Relaxed structures: Ge2As2Te5

The Ge and As atoms of Ge2As2Te5 were arranged in different patterns on the sites that they share. All patterns used one cell of 18 atoms with 8 of these sites, and the atoms and the lattice relaxed.

Ge2As2Te5 (P-3m1), P-3m1 order with 29% unlike pairs, relaxed in rev-vdW-DF2 (Quantum ESPRESSO):
{"group": "P-3m1", "cell": {"a": 4.155, "c": 16.585}, "sites": [["As", "2c", 0, 0, 0.1772], ["Ge", "2d", "1/3", "2/3", 0.393], ["Te", "1b", 0, 0, 0.5], ["Te", "2d", "1/3", "2/3", 0.083], ["Te", "2d", "1/3", "2/3", 0.7111]]}

Ge2As2Te5 (P3m1), P3m1 order with 29% unlike pairs, relaxed in rev-vdW-DF2 (Quantum ESPRESSO):
{"group": "P3m1", "cell": {"a": 4.144, "c": 33.636}, "sites": [["As", "1a", 0, 0, 0.8035], ["As", "1b", "1/3", "2/3", 0.0874], ["As", "1b", "1/3", "2/3", 0.589], ["As", "1c", "2/3", "1/3", 0.196], ["Ge", "1a", 0, 0, 0.3066], ["Ge", "1b", "1/3", "2/3", 0.4169], ["Ge", "1b", "1/3", "2/3", 0.9147], ["Ge", "1c", "2/3", "1/3", 0.6961], ["Te", "1a", 0, 0, 0.1434], ["Te", "1a", 0, 0, 0.4608], ["Te", "1a", 0, 0, 0.646], ["Te", "1a", 0, 0, 0.9589], ["Te", "1b", "1/3", "2/3", 0.244], ["Te", "1b", "1/3", "2/3", 0.7501], ["Te", "1c", "2/3", "1/3", 0.0409], ["Te", "1c", "2/3", "1/3", 0.3514], ["Te", "1c", "2/3", "1/3", 0.5429], ["Te", "1c", "2/3", "1/3", 0.8512]]}

Ge2As2Te5 (P3m1), P3m1 order with 14% unlike pairs, relaxed in rev-vdW-DF2 (Quantum ESPRESSO):
{"group": "P3m1", "cell": {"a": 4.152, "c": 33.402}, "sites": [["As", "1a", 0, 0, 0.8077], ["As", "1b", "1/3", "2/3", 0.0843], ["As", "1b", "1/3", "2/3", 0.9171], ["As", "1c", "2/3", "1/3", 0.6992], ["Ge", "1a", 0, 0, 0.3046], ["Ge", "1b", "1/3", "2/3", 0.4152], ["Ge", "1b", "1/3", "2/3", 0.5879], ["Ge", "1c", "2/3", "1/3", 0.1953], ["Te", "1a", 0, 0, 0.1342], ["Te", "1a", 0, 0, 0.4591], ["Te", "1a", 0, 0, 0.6524], ["Te", "1a", 0, 0, 0.9633], ["Te", "1b", "1/3", "2/3", 0.2412], ["Te", "1b", "1/3", "2/3", 0.7546], ["Te", "1c", "2/3", "1/3", 0.0334], ["Te", "1c", "2/3", "1/3", 0.3495], ["Te", "1c", "2/3", "1/3", 0.5442], ["Te", "1c", "2/3", "1/3", 0.8565]]}

Ge2As2Te5 (P-3m1), P-3m1 order with 0% unlike pairs, relaxed in rev-vdW-DF2 (Quantum ESPRESSO):
{"group": "P-3m1", "cell": {"a": 4.185, "c": 32.208}, "sites": [["As", "2c", 0, 0, 0.333], ["As", "2d", "1/3", "2/3", 0.4448], ["Ge", "2c", 0, 0, 0.1647], ["Ge", "2d", "1/3", "2/3", 0.9454], ["Te", "1a", 0, 0, 0], ["Te", "1b", 0, 0, 0.5], ["Te", "2d", "1/3", "2/3", 0.1071], ["Te", "2d", "1/3", "2/3", 0.2859], ["Te", "2d", "1/3", "2/3", 0.6048], ["Te", "2d", "1/3", "2/3", 0.7857]]}
